Relaxed structures: Lu2Se3

Films of Lu2Se3 with (010) faces were cut to different thicknesses. Each has the bulk's composition, and bare surfaces. The in-plane lattice was held at the bulk's, and all atoms relaxed.

Lu2Se3 (Immm), relaxed in r2SCAN:
{"group": "Immm", "cell": {"a": 3.978, "b": 5.556, "c": 12.373}, "sites": [["Lu", "4j", 0, 0.5, 0.16], ["Se", "2c", 0, 0, 0.5], ["Se", "4i", 0, 0, 0.1825]]}

Lu2Se3 (Immm), relaxed in PBEsol:
{"group": "Immm", "cell": {"a": 3.928, "b": 5.513, "c": 12.175}, "sites": [["Lu", "4j", 0, 0.5, 0.1613], ["Se", "2c", 0, 0, 0.5], ["Se", "4i", 0, 0, 0.1789]]}

The (010) surface of Lu2Se3 (Immm), 5.5 Å film, relaxed in r2SCAN:
10
Lattice="12.3737 0 0 0 3.9783 0 0 0 15.7566" pbc="T T F"
Se 0 1.989 6.319
Se 3.787 1.989 6.323
Se 8.587 1.989 6.323
Lu 1.969 0 6.802
Lu 10.405 0 6.802
Lu 4.218 1.989 8.954
Lu 8.156 1.989 8.954
Se 2.4 0 9.434
Se 6.187 0 9.438
Se 9.974 0 9.434

The (010) surface of Lu2Se3 (Immm), 5.5 Å film, relaxed in PBEsol:
10
Lattice="12.175 0 0 0 3.9275 0 0 0 15.7566" pbc="T T F"
Se 0 1.964 6.275
Se 3.768 1.964 6.335
Se 8.407 1.964 6.335
Lu 1.943 0 6.797
Lu 10.232 0 6.797
Lu 4.144 1.964 8.96
Lu 8.031 1.964 8.96
Se 2.32 0 9.421
Se 9.855 0 9.421
Se 6.087 0 9.482

The (010) surface of Lu2Se3 (Immm), 8.3 Å film, relaxed in r2SCAN:
15
Lattice="12.3737 0 0 0 3.9783 0 0 0 18.5132" pbc="T T F"
Se 0 1.989 6.037
Se 3.814 1.989 6.471
Se 8.56 1.989 6.471
Lu 1.994 0 6.6
Lu 10.379 0 6.6
Se 2.129 0 9.257
Se 6.187 0 9.257
Se 10.245 0 9.257
Lu 4.185 1.989 9.257
Lu 8.189 1.989 9.257
Lu 1.994 0 11.913
Lu 10.379 0 11.913
Se 3.814 1.989 12.042
Se 8.56 1.989 12.042
Se 0 1.989 12.476

The (010) surface of Lu2Se3 (Immm), 8.3 Å film, relaxed in PBEsol:
15
Lattice="12.175 0 0 0 3.9275 0 0 0 18.5132" pbc="T T F"
Se 0 1.964 6.028
Se 3.789 1.964 6.495
Se 8.386 1.964 6.495
Lu 1.966 0 6.617
Lu 10.209 0 6.617
Se 2.052 0 9.257
Se 6.087 0 9.257
Se 10.123 0 9.257
Lu 4.106 1.964 9.257
Lu 8.069 1.964 9.257
Lu 1.966 0 11.896
Lu 10.209 0 11.896
Se 3.789 1.964 12.018
Se 8.386 1.964 12.018
Se 0 1.964 12.485

The (010) surface of Lu2Se3 (Immm), 11.0 Å film, relaxed in r2SCAN:
20
Lattice="12.3737 0 0 0 3.9783 0 0 0 21.2698" pbc="T T F"
Se 0 1.989 6.136
Se 3.787 1.989 6.387
Se 8.587 1.989 6.387
Lu 1.974 0 6.676
Lu 10.399 0 6.676
Lu 4.204 1.989 9.105
Lu 8.17 1.989 9.105
Se 6.187 0 9.152
Se 2.222 0 9.331
Se 10.152 0 9.331
Se 3.965 1.989 11.939
Se 8.408 1.989 11.939
Se 0 1.989 12.118
Lu 1.983 0 12.165
Lu 10.39 0 12.165
Lu 4.213 1.989 14.593
Lu 8.161 1.989 14.593
Se 2.4 0 14.883
Se 9.974 0 14.883
Se 6.187 0 15.134

The (010) surface of Lu2Se3 (Immm), 11.0 Å film, relaxed in PBEsol:
20
Lattice="12.175 0 0 0 3.9275 0 0 0 21.2698" pbc="T T F"
Se 0 1.964 6.133
Se 3.762 1.964 6.418
Se 8.413 1.964 6.418
Lu 1.948 0 6.704
Lu 10.227 0 6.704
Lu 4.124 1.964 9.121
Lu 8.051 1.964 9.121
Se 6.087 0 9.173
Se 2.146 0 9.345
Se 10.029 0 9.345
Se 3.942 1.964 11.925
Se 8.233 1.964 11.925
Lu 1.963 0 12.148
Lu 10.212 0 12.148
Se 0 1.964 12.097
Lu 4.14 1.964 14.566
Lu 8.035 1.964 14.566
Se 2.325 0 14.852
Se 9.85 0 14.852
Se 6.087 0 15.137
